Mg2RhAl2In (C2/m)

This crystal was built from Mg2RhAl3 (R-3m) by replacing 33.3% of the Al by In in an ordered pattern.

How was it computed?
We optimised the atoms and lattice with plane-wave r2SCAN in our DFT code, keeping the symmetry. For comparison we relaxed it with the hybrid HSE06 (our DFT code), PBEsol (our DFT code) and the machine-learned potential PET-MAD-S 1.6.

Computing times, on virtual CPUs of a shared Intel Xeon server
Method | k-points | One run
r2SCAN (our DFT code) | 10×10×10 | 3.6 min on 1 CPU
r2SCAN (VASP) | 10×10×10 | not given
PBEsol (our DFT code) | 10×10×10 | 2.1 min on 1 CPU
r2SCAN+SOC (our DFT code) | 10×10×10 | 3.8 min on 2 CPUs
HSE06 (our DFT code) | 8×8×8 | 81 s on 6 CPUs
PET-MAD-S 1.6 | n/a | under 1 s on 1 CPU
PBEsol+DMFT (w2dynamics) | 8×8×8 | not given
One run is the wall time to compute the 6-atom cell from scratch, at fixed geometry with those k-points, plus any analysis of its bands, orbitals and charges, which differs between methods. DMFT's k-points and times are for primitive cells, which can have fewer atoms, and one run covers its bands and all the iterations of its loop.

HSE06 tends to make a metal's bands too wide and its moments too large, so a GGA is often nearer to measurement. The density of states is a broadened average over interpolated bands, and can be 20% or more from the value at the Fermi level itself.

Where are the atoms?
The crystal is monoclinic (C2/m). Its primitive cell in POSCAR format:
Mg2RhAl2In
1.0
2.6368 1.567 4.1998
-2.6368 1.567 4.1998
0 -3.3024 4.2607
Mg In Al Rh
2 1 2 1
Direct
0.3826 0.3826 0.3474
0.6174 0.6174 0.6526
0 0 0.5
0.5 0 0
0 0.5 0
0 0 0

What is known of its stability?
At 0 K, r2SCAN finds no imaginary vibration at the zone centre.

What does the calculation predict?
Property | r2SCAN | HSE06 | PBEsol | PET-MAD-S 1.6
Formation energy (eV/atom) | −0.344 | −0.396 | −0.305 | −0.357
Volume per atom (Å³) | 18.06 | 18.14 | 17.95 | 18.06
Bulk modulus (GPa) | n/a | n/a | 88 | 84
Density of states within 0.4 eV of E_F (states/eV per atom) | 0.34 | 0.29 | 0.36 | n/a
Shear modulus (GPa) | n/a | n/a | 47 | 50
Debye temperature from elasticity (K) | n/a | n/a | 392 | 401

It has no band gap in r2SCAN. It has none in HSE06 either. Dynamical mean-field theory (PBEsol+DMFT in w2dynamics; U = 4.5 eV and J = 0.67 eV on Rh d) describes the paramagnet at 600 K. Such results depend on U and J. The paramagnet is a Fermi liquid. It has a mass enhancement of 1.0 and no large unscreened d moment.